Relaxed structures: Si3Ge2Sn

One point defect at a time was put into strained Si3Ge2Sn: Sn vacancy; Sn interstitial; H interstitial. The perfect cell has 24 atoms. Its lattice was held, and the atoms relaxed.

Si3Ge2Sn (P3m1), under +1% of biaxial strain in the (0001) plane (on the ordered crystal's own axes), relaxed in PBEsol (GPAW):
{"group": "P3m1", "cell": {"a": 4.066, "c": 9.843}, "sites": [["Ge", "1a", 0, 0, 0.081], ["Ge", "1b", "1/3", "2/3", 0.4017], ["Si", "1a", 0, 0, 0.326], ["Si", "1c", "2/3", "1/3", 0.0045], ["Si", "1c", "2/3", "1/3", 0.7667], ["Sn", "1b", "1/3", "2/3", 0.6702]]}

A neutral Sn vacancy in Si3Ge2Sn (P3m1), under +1% of biaxial strain in the (0001) plane (on the ordered crystal's own axes), 24-atom cell, relaxed in PBEsol (GPAW):
23
Lattice="-4.0658 7.0421 0 -4.0658 -7.0421 0 0 0 9.843" pbc="T T T"
Si -6.037 -3.445 0.09
Si -3.933 0.054 0.081
Si -5.984 3.645 0.05
Ge -6.003 1.262 0.736
Ge -3.978 4.892 0.748
Ge -1.886 1.227 0.803
Ge -3.982 -2.306 0.875
Si -6.032 1.203 3.206
Si -4.001 4.8 3.229
Si -4.013 -2.364 3.334
Si -1.929 1.181 3.269
Ge -3.98 2.409 3.91
Ge -3.98 -4.739 4.144
Ge -2.001 -1.157 4.122
Ge -6.03 -1.118 4.057
Si -2.203 -1.276 6.579
Sn -3.921 2.461 6.604
Sn -6.135 -0.976 6.768
Sn -3.921 -5.077 6.935
Si -1.967 -3.406 7.528
Si -3.862 0.049 7.548
Si -5.901 -3.45 7.577
Si -8.01 0.178 9.58

A neutral Sn interstitial in Si3Ge2Sn (P3m1), under +1% of biaxial strain in the (0001) plane (on the ordered crystal's own axes), 24-atom cell, relaxed in PBEsol (GPAW):
25
Lattice="-4.0658 7.0421 0 -4.0658 -7.0421 0 0 0 9.843" pbc="T T T"
Si -4.066 -6.926 0.123
Si -6.154 -3.392 0.057
Si -1.977 -3.392 0.057
Ge -4.066 -2.226 0.523
Ge -6.076 1.294 0.729
Ge -2.055 1.294 0.729
Ge -4.066 4.847 0.873
Si -4.066 -2.234 2.898
Si -5.988 1.255 3.129
Si -2.143 1.255 3.129
Si -4.066 4.843 3.283
Ge -5.914 -1.093 3.798
Ge -2.218 -1.093 3.798
Sn -4.066 -4.56 3.948
Ge -4.066 2.497 3.869
Ge -4.066 6.802 4.961
Sn -4.066 2.514 6.467
Sn -5.988 -1.133 6.571
Sn -2.144 -1.133 6.571
Sn -4.066 -4.625 6.766
Si -4.066 0.221 7.501
Si -1.988 -3.444 7.579
Si -2.078 3.598 7.579
Si -4.066 7.041 7.629
Si -4.066 0.14 9.813

A neutral H interstitial in Si3Ge2Sn (P3m1), under +1% of biaxial strain in the (0001) plane (on the ordered crystal's own axes), 24-atom cell, spin-polarized, relaxed in PBEsol (GPAW):
{"group": "P3m1", "cell": {"a": 8.132, "c": 9.843}, "sites": [["Ge", "1a", 0, 0, 0.4144], ["Ge", "1c", "2/3", "1/3", 0.0927], ["Ge", "3d", 0.0032, 0.5016, 0.4086], ["Ge", "3d", 0.1613, 0.3225, 0.0885], ["H", "1b", "1/3", "2/3", 0.2267], ["Si", "1b", "1/3", "2/3", 0.0617], ["Si", "1b", "1/3", "2/3", 0.8019], ["Si", "1c", "2/3", "1/3", 0.3392], ["Si", "3d", 0.1652, 0.3304, 0.3346], ["Si", "3d", 0.334, 0.167, 0.0111], ["Si", "3d", 0.3373, 0.1686, 0.7736], ["Sn", "1a", 0, 0, 0.6816], ["Sn", "3d", 0.0112, 0.5056, 0.6796]]}
